Relaxed structures: ZnGePAs

In ZnGePAs, one P atom in 8 was replaced by Si, S or Se. All runs used one cell of 32 atoms, in which the atoms and the lattice relaxed.

Si substituting for P in ZnGePAs (I212121), 1 in 8, relaxed in r2SCAN:
32
Lattice="5.5264 -5.5754 0.0122 5.5264 5.5754 0.0122 -5.502 0 11.0257" pbc="T T T"
Si 6.908 -2.766 0.015
P 4.133 0.038 0.018
P 6.908 2.74 0.015
Zn 5.521 -1.337 1.324
Zn 5.53 4.181 1.304
Ge 2.753 1.416 1.366
Ge 8.305 1.393 1.352
As 4.186 -2.793 2.756
As 1.396 -0.028 2.769
As 6.907 0.021 2.793
As 4.195 2.767 2.784
Ge 2.776 -1.418 4.189
Zn 0.011 1.367 4.206
Ge 2.784 4.176 4.168
Zn 5.548 1.404 4.281
P 4.157 -0.061 5.528
P -1.369 -0.048 5.516
P 1.382 2.821 5.484
P 1.405 -2.755 5.56
Zn 2.776 -4.209 6.838
Zn 2.766 1.404 6.775
Ge 0.004 -1.4 6.876
Ge 5.538 -1.418 6.867
As 4.128 -2.793 8.3
As 1.407 0.021 8.263
As 4.119 2.767 8.272
As 1.391 5.547 8.275
Ge 0.034 -4.16 9.678
Zn -2.743 -1.394 9.74
Zn 2.793 -1.337 9.732
Ge 0.009 1.393 9.705
P 4.181 0.038 11.038

Si substituting for P in ZnGePAs (I212121), 1 in 8, relaxed in PBEsol:
32
Lattice="5.5042 -5.556 0.0115 5.5042 5.556 0.0115 -5.4813 0 11.0067" pbc="T T T"
Si 6.88 -2.738 0.014
P 4.113 0.028 0.018
P 6.88 2.741 0.014
Zn 5.494 -1.328 1.32
Ge 8.273 1.389 1.349
Zn 5.509 4.167 1.295
Ge 2.74 1.414 1.361
As 4.187 -2.784 2.751
As 1.377 -0.03 2.761
As 6.864 0.024 2.788
As 4.197 2.755 2.776
Ge 2.764 -1.418 4.181
Zn 0.011 1.358 4.203
Ge 2.774 4.16 4.155
Zn 5.527 1.399 4.283
P 4.14 -0.052 5.518
P -1.365 -0.039 5.506
P 1.376 2.8 5.468
P 1.399 -2.756 5.556
Zn 2.764 -4.198 6.821
Zn 2.753 1.399 6.752
Ge 0.001 -1.396 6.869
Ge 5.515 -1.418 6.855
As 1.415 0.024 8.248
As 4.092 -2.784 8.285
As 4.082 2.755 8.26
As 1.398 5.527 8.263
Ge 0.035 -4.142 9.663
Zn -2.734 -1.389 9.729
Zn 2.785 -1.328 9.715
Ge 0.006 1.389 9.687
P 4.166 0.028 11.017

S substituting for P in ZnGePAs (I212121), 1 in 8, relaxed in r2SCAN:
32
Lattice="5.5758 -5.5591 0.0482 5.5758 5.5591 0.0482 -5.4803 0 10.9664" pbc="T T T"
S 6.97 -2.91 0.06
P 9.72 0.019 0.093
P 6.97 2.738 0.06
Zn 5.599 -1.37 1.34
Zn 5.633 4.228 1.337
Ge 2.972 1.424 1.449
Ge 8.357 1.393 1.416
As 4.234 -2.806 2.759
As 1.477 0.028 2.759
As 7 -0.034 2.824
As 4.357 2.817 2.878
Ge 2.849 -1.396 4.174
Zn 0.039 1.385 4.192
Ge 2.849 4.161 4.206
Zn 5.673 1.365 4.324
P 1.478 -2.745 5.542
P 4.23 -0.057 5.543
P -1.346 -0.03 5.495
P 1.406 2.814 5.496
Zn 2.845 -4.175 6.847
Ge 0.035 -1.398 6.833
Zn 2.786 1.365 6.763
Ge 5.61 -1.396 6.913
As 4.102 2.817 8.209
As 1.46 -0.034 8.263
As 6.983 0.028 8.328
As -1.35 2.753 8.28
Ge -0.089 -4.135 9.59
Zn 2.86 -1.37 9.747
Zn -2.749 -1.331 9.701
Ge 0.102 1.393 9.671
P -1.261 0.019 10.994

S substituting for P in ZnGePAs (I212121), 1 in 8, relaxed in PBEsol:
32
Lattice="5.5483 -5.5709 0.024 5.5483 5.5709 0.024 -5.5006 0 10.9378" pbc="T T T"
S 6.935 -2.825 0.03
P 6.935 2.753 0.03
P 9.682 0.016 0.067
Zn 5.548 -1.35 1.316
Zn 5.586 4.21 1.302
Ge 2.897 1.398 1.399
Ge 8.314 1.399 1.382
As 4.225 -2.805 2.739
As 1.412 0.018 2.74
As 6.929 -0.014 2.786
As 4.284 2.812 2.807
Ge 2.811 -1.402 4.141
Zn 0.021 1.382 4.198
Ge 2.8 4.165 4.168
Zn 5.591 1.372 4.264
P 1.431 -2.767 5.492
P -1.363 -0.036 5.475
P 4.185 -0.048 5.499
P 1.391 2.804 5.481
Zn 2.779 1.372 6.734
Zn 2.801 -4.189 6.776
Ge 0.022 -1.406 6.806
Ge 5.559 -1.402 6.857
As 1.41 -5.553 8.233
As 1.441 -0.014 8.212
As 4.086 2.812 8.191
As 4.145 -2.805 8.259
Ge -0.075 -4.173 9.575
Ge 0.057 1.399 9.615
Zn -2.765 -1.361 9.672
Zn 2.822 -1.35 9.682
P -1.312 0.016 10.931

S substituting for P in ZnGePAs (I212121), 1 in 8, relaxed in HSE06:
32
Lattice="5.5957 -5.5756 0.0522 5.5957 5.5756 0.0522 -5.4923 0 10.9984" pbc="T T T"
S 6.995 -2.961 0.065
P 9.752 0.036 0.095
P 6.995 2.729 0.065
Zn 5.627 -1.383 1.346
Zn 5.654 4.247 1.345
Ge 8.385 1.395 1.423
Ge 2.99 1.438 1.462
As 4.232 -2.815 2.766
As 1.502 0.027 2.769
As 7.04 -0.036 2.838
As 4.372 2.828 2.898
Ge 2.862 -1.399 4.19
Zn 0.04 1.39 4.196
Ge 2.865 4.176 4.222
Zn 5.702 1.369 4.348
P -1.347 -0.043 5.512
P 1.411 2.842 5.509
P 1.49 -2.734 5.567
P 4.249 -0.076 5.564
Zn 2.795 1.369 6.781
Zn 2.861 -4.186 6.88
Ge 0.037 -1.399 6.854
Ge 5.635 -1.399 6.938
As 4.125 2.828 8.231
As 1.457 -0.036 8.291
As -1.33 2.76 8.31
As 6.995 0.027 8.36
Ge -0.089 -4.138 9.615
Zn -2.753 -1.329 9.732
Ge 0.112 1.395 9.706
Zn 2.87 -1.383 9.783
P -1.255 0.036 11.034

Se substituting for P in ZnGePAs (I212121), 1 in 8, relaxed in r2SCAN:
32
Lattice="5.5907 -5.5737 0.0536 5.5907 5.5737 0.0536 -5.4841 0 10.9992" pbc="T T T"
Se 6.988 -2.903 0.067
P 9.749 0.02 0.1
P 6.988 2.745 0.067
Zn 5.653 4.239 1.344
Zn 5.571 -1.313 1.414
Ge 8.382 1.403 1.424
Ge 3.015 1.398 1.506
As 4.238 -2.816 2.786
As 1.491 0.003 2.785
As 7.032 -0.012 2.858
As 4.396 2.824 2.908
Ge 2.853 -1.417 4.213
Zn 0.042 1.375 4.196
Ge 2.867 4.171 4.217
Zn 5.701 1.375 4.37
P -1.344 -0.036 5.513
P 1.414 2.815 5.487
P 1.488 -2.758 5.593
P 4.246 -0.067 5.567
Zn 2.792 1.375 6.763
Zn 2.86 -4.198 6.883
Ge 0.035 -1.403 6.863
Ge 5.64 -1.417 6.92
As 4.097 2.824 8.226
As 1.46 -0.012 8.275
As 7.002 0.003 8.348
As -1.336 2.757 8.293
Ge -0.113 -4.175 9.574
Zn -2.751 -1.335 9.736
Zn 2.921 -1.313 9.72
Ge 0.11 1.403 9.71
P -1.256 0.02 11.034

Se substituting for P in ZnGePAs (I212121), 1 in 8, relaxed in PBEsol:
32
Lattice="5.564 -5.5834 0.0307 5.564 5.5834 0.0307 -5.5029 0 10.9767" pbc="T T T"
Se 6.955 -2.817 0.038
P 6.955 2.764 0.038
P 9.717 0.021 0.077
Zn 5.607 4.22 1.312
Zn 5.51 -1.29 1.4
Ge 8.339 1.411 1.391
Ge 2.938 1.37 1.46
As 4.227 -2.817 2.773
As 1.424 -0.007 2.77
As 6.964 0.009 2.822
As 4.323 2.815 2.837
Ge 2.814 -1.422 4.186
Zn 0.023 1.372 4.208
Ge 2.818 4.172 4.181
Zn 5.62 1.381 4.313
P 1.442 -2.782 5.547
P 4.204 -0.057 5.527
P -1.36 -0.046 5.496
P 1.402 2.802 5.476
Zn 2.787 1.381 6.74
Zn 2.82 -4.211 6.814
Ge 0.025 -1.411 6.842
Ge 5.593 -1.422 6.868
As 1.443 0.009 8.231
As 4.084 2.815 8.216
As 4.18 -2.817 8.281
As 6.983 -0.007 8.283
Ge -0.095 -4.213 9.563
Zn -2.764 -1.363 9.711
Zn 2.897 -1.29 9.654
Ge 0.068 1.411 9.662
P -1.31 0.021 10.976
